Relaxed structures: Rb4GaVF12

In Rb4GaVF12, every V atom was replaced by Nb or Ta. Each began in the structure of Rb4GaVF12, and the atoms and the lattice relaxed within its symmetry.

Rb4GaNbF12 (P-3m1), held on the lattice of Rb4GaVF12, relaxed in PBEsol:
{"group": "P-3m1", "cell": {"a": 5.913, "c": 10.186}, "sites": [["F", "6i", 0.1532, 0.3063, 0.6059], ["F", "6i", 0.1532, 0.3065, 0.1068], ["Ga", "1a", 0, 0, 0], ["Nb", "1b", 0, 0, 0.5], ["Rb", "2d", "1/3", "2/3", 0.2945], ["Rb", "2d", "1/3", "2/3", 0.8962]]}
